Computed properties of Hf3TiSe8 (P2/m)

The starting structure is that of HfSe2 (P-3m1), with 1/4 of the Hf replaced by Ti in one ordered arrangement.

Structure relaxed by r2SCAN+D3(BJ) in our DFT code. Also run on that structure: the hybrid HSE06+D3(BJ) (our DFT code). Relaxed separately: rVV10 (our DFT code).

Computing times, on virtual CPUs of a shared Intel Xeon server
Method | k-points | One run
r2SCAN+D3(BJ) (our DFT code) | 4×9×4 | 76 s on 16 CPUs
r2SCAN+D3(BJ) (GPAW) | 4×9×4 | not given
rVV10 (our DFT code) | 4×9×4 | 59 s on 16 CPUs
r2SCAN-L (VASP) | 4×9×4 | not given
r2SCAN+D3(BJ)-ATM (our DFT code) | 4×9×4 | 3.6 min on 4 CPUs
HSE06+D3(BJ) (our DFT code) | 4×9×4 | 17 min on 16 CPUs
One run is the wall time to compute the 12-atom cell from scratch, at fixed geometry with those k-points, plus any analysis of its bands, orbitals and charges, which differs between methods.

HSE06+D3(BJ) tends to make a metal's bands too wide and its moments too large, so a GGA is often nearer to measurement. The density of states is a broadened average over interpolated bands, and can be 20% or more from the value at the Fermi level itself.

Monoclinic, P2/m (No. 10), with a = 8.886 Å, b = 3.706 Å, c = 8.909 Å, β = 92.2°
Ti 1g (1/2, 0, 1/2)
Se 2n (0.301, 1/2, 0.454), 2m (0.039, 0, 0.704), 2n (0.212, 1/2, 0.041), 2m (0.537, 0, 0.215)
Hf 1a (0, 0, 0), 2n (0.252, 1/2, 0.744)

Property | Method and value
Formation energy (eV/atom) | r2SCAN+D3(BJ) gives −1.480, rVV10 gives −1.220
Density of states within 0.4 eV of E_F (states/eV per atom) | r2SCAN+D3(BJ) gives 0.10, rVV10 gives 0.21, HSE06+D3(BJ) gives 0.02